Relaxed structures: RuFe6

A uniaxial stress strained RuFe6 along [010]. Positive strain is tensile. Indices refer to the conventional cell of the ordered crystal (C2/m). On the cubic axes of the simpler crystal in which Fe and Ru aren't told apart, [010] is of the type <110>. The atoms and the rest of the lattice relaxed, so that the only stress is the imposed one.

RuFe6 (C2/m), -1.5% uniaxial strain along [010], spin-polarized, relaxed in PBEsol (VASP):
{"group": "C2/m", "cell": {"a": 16.388, "b": 3.936, "c": 2.482, "beta": 96.5}, "sites": [["Fe", "4i", 0.0747, 0.5, 0.69], ["Fe", "4i", 0.146, 0, 0.429], ["Fe", "4i", 0.2147, 0.5, 0.1382], ["Ru", "2a", 0, 0, 0]]}

RuFe6 (C2/m), +1.5% uniaxial strain along [010], spin-polarized, relaxed in PBEsol (VASP):
{"group": "C2/m", "cell": {"a": 16.173, "b": 4.056, "c": 2.467, "beta": 95.53}, "sites": [["Fe", "4i", 0.074, 0.5, 0.6939], ["Fe", "4i", 0.146, 0, 0.4333], ["Fe", "4i", 0.2144, 0.5, 0.1387], ["Ru", "2a", 0, 0, 0]]}

RuFe6 (C2/m), +3% uniaxial strain along [010], spin-polarized, relaxed in PBEsol (VASP):
{"group": "C2/m", "cell": {"a": 16.086, "b": 4.116, "c": 2.461, "beta": 95.15}, "sites": [["Fe", "4i", 0.0737, 0.5, 0.6954], ["Fe", "4i", 0.146, 0, 0.4348], ["Fe", "4i", 0.2143, 0.5, 0.1387], ["Ru", "2a", 0, 0, 0]]}

RuFe6 (C2/m), +3% uniaxial strain along [010], other dimensions held, spin-polarized, relaxed in PBEsol (VASP):
{"group": "C2/m", "cell": {"a": 16.275, "b": 4.116, "c": 2.474, "beta": 95.98}, "sites": [["Fe", "4i", 0.0737, 0.5, 0.6959], ["Fe", "4i", 0.1459, 0, 0.4338], ["Fe", "4i", 0.2143, 0.5, 0.139], ["Ru", "2a", 0, 0, 0]]}
